Orthorhombic Ti2Sn3O10 from first principles

This crystal was modelled from Ti2Sn3O10 (Cmm2) by rearranging the Ti and Sn atoms into a pattern of space group Cmmm.

PBE: plane-wave DFT, gave the structure
MACE-MPA-0: machine-learned potential, relaxed for itself
r2SCAN: meta-GGA DFT, relaxed for itself

Computing times, on virtual CPUs of a shared Intel Xeon (Granite Rapids) server
Method | k-points | One run
PBE | 4×4×1 | 91 s on 1 CPU
r2SCAN | 4×4×1 | 62 s on 1 CPU
MACE-MPA-0 | n/a | under 1 s on 1 CPU
One run is the wall time to compute the 30-atom cell from scratch, at fixed geometry with those k-points, plus any analysis of its bands, orbitals and charges, which differs between methods.

The crystal is orthorhombic, Cmmm (No. 65), with a = 6.723 Å, b = 6.733 Å, c = 15.656 Å. Its sites are O 8n (0, 0.310, 0.2934), 8n (0, 0.315, 0.0982), 4j (0, 0.297, 1/2), 8o (0.203, 0, 0.1979), 4g (0.203, 0, 0), 8o (0.190, 0, 0.4036); Ti 4l (0, 1/2, 0.1947), 2b (0, 1/2, 0), 2d (0, 0, 1/2); Sn 4l (0, 1/2, 0.3989), 4k (0, 0, 0.0995), 4k (0, 0, 0.2990). Ti has 6 O at 1.96 to 2.01 Å; Sn has 6 O at 2.06 to 2.12 Å.

At 0 K, PBE finds no imaginary vibration at the zone centre. In PBE another ordering, of space group P-421m, lies 5 meV/atom lower.

Property | PBE | MACE-MPA-0 | r2SCAN
Band gap (eV) | 1.65 | n/a | 2.22
Formation energy (eV/atom) | −2.152 | −2.342 | −2.427
Volume per atom (Å³) | 11.81 | 11.79 | 11.42
Bulk modulus (GPa) | 187 | 179 | n/a
Harmonic-mean electron mass (m_e) | 0.757 | n/a | 0.902
Harmonic-mean hole mass (m_e) | 1.71 | n/a | 1.64
Shear modulus (GPa) | 93 | 90 | n/a
Debye temperature from elasticity (K) | 589 | 577 | n/a
Highest TO phonon at Γ (cm⁻¹) | 729 | 732 | n/a

In PBE the gap is direct; the valence edge is mainly O p; the conduction edge is mainly Ti d. The force field rigid-ion Morse disagrees on the shear modulus, giving 123 GPa.